Relaxed structures: FeCo2NiPd

The Ni and Pd atoms of FeCo2NiPd were arranged in different patterns on the sites that they share. All patterns used one cell of 10 atoms with 4 of these sites, and the atoms and the lattice relaxed.

FeCo2NiPd (P-1), P-1 order with 80% unlike pairs, spin-polarized, relaxed in PBEsol (VASP):
{"group": "P-1", "cell": {"a": 4.36, "b": 5.052, "c": 5.693, "alpha": 102.77, "beta": 97.38, "gamma": 106.51}, "sites": [["Co", "2i", 0.0945, 0.4402, 0.6833], ["Co", "2i", 0.1016, 0.95, 0.6882], ["Fe", "2i", 0.4986, 0.7554, 0.5004], ["Ni", "2i", 0.3067, 0.8555, 0.11], ["Pd", "2i", 0.2871, 0.3439, 0.1005]]}

FeCo2NiPd (P-1), P-1 order with 60% unlike pairs, spin-polarized, relaxed in PBEsol (VASP):
{"group": "P-1", "cell": {"a": 4.396, "b": 5.059, "c": 5.671, "alpha": 102.56, "beta": 97.0, "gamma": 107.35}, "sites": [["Co", "2i", 0.3979, 0.7941, 0.3115], ["Co", "2i", 0.4082, 0.3138, 0.3133], ["Fe", "1b", 0, 0, 0.5], ["Fe", "1g", 0, 0.5, 0.5], ["Ni", "2i", 0.2106, 0.3998, 0.895], ["Pd", "2i", 0.1974, 0.8915, 0.8951]]}

FeCo2NiPd (P1), spin-polarized, relaxed in PBEsol (VASP):
10
Lattice="-4.1847 1.2636 0.033 -0.0232 5.1137 -0.0066 -1.0887 -1.287 -5.3702" pbc="T T T"
Ni -2.191 -0.04 -4.772
Ni -2.203 2.517 -4.775
Co -4.554 2.51 -3.65
Co -4.566 5.067 -3.654
Fe -2.639 1.238 -2.735
Fe -2.651 3.795 -2.738
Co -0.758 -0.033 -1.678
Co -0.77 2.524 -1.681
Pd -3.036 2.518 -0.507
Pd -3.048 5.074 -0.51
